Computed properties of Al7P3As4 (Cm)

The starting structure is that of AlAs (F-43m), with 3/7 of the As replaced by P in one ordered arrangement.

Structure relaxed by HSE06 in the program VASP. Relaxed separately: the machine-learned potential MACE-MPA-0 and PBEsol (VASP).

Computing times, on virtual CPUs of a shared Intel Xeon server
Method | k-points | One run
HSE06 (VASP) | 5×5×2 | 8.6 min on 16 CPUs
PBEsol (VASP) | 6×6×2 | 2 min on 1 CPU
r2SCAN (VASP) | 6×6×2 | 3.6 min on 2 CPUs
mBJ (VASP) | 6×6×2 | 4.2 min on 1 CPU
HLE17 (VASP) | 6×6×2 | 6.8 min on 1 CPU
DD-r2SCANH (VASP) | 4×4×1 | 5.9 min on 2 CPUs
MACE-MPA-0 | n/a | under 1 s on 1 CPU
One run is the wall time to compute the 14-atom cell from scratch, at fixed geometry with those k-points, plus any analysis of its bands, orbitals and charges, which differs between methods. One run of DD-r2SCANH (VASP) leaves out the run for its permittivity. Semilocal runs correct the energies, forces and stresses of HSE06 (VASP) for a coarse k-mesh, and a single run's time leaves them out.

The formation energy's elemental references include orthorhombic P.

The crystal is monoclinic, Cm (No. 8), with a = 13.102 Å, b = 3.950 Å, c = 11.847 Å, β = 95.8°. Its sites are Al 2a (0.9970, 0, 0.0021), 2a (0.7172, 0, 0.8546), 2a (0.4250, 0, 0.7150), 2a (0.1462, 0, 0.5730), 2a (0.8525, 0, 0.4276), 2a (0.5750, 0, 0.2928), 2a (0.2870, 0, 0.1351); P 2a (0.8207, 0, 0.0316), 2a (0.2498, 0, 0.7502), 2a (0.6791, 0, 0.4690); As 2a (0.5363, 0, 0.8935), 2a (0.9639, 0, 0.6061), 2a (0.3917, 0, 0.3186), 2a (0.1088, 0, 0.1810).

Formation energy (eV/atom): HSE06 gives −0.674, MACE-MPA-0 gives −0.546, PBEsol gives −0.489
Bulk modulus (GPa): MACE-MPA-0 gives 90

At 0 K, PBEsol finds no imaginary vibration at the zone centre.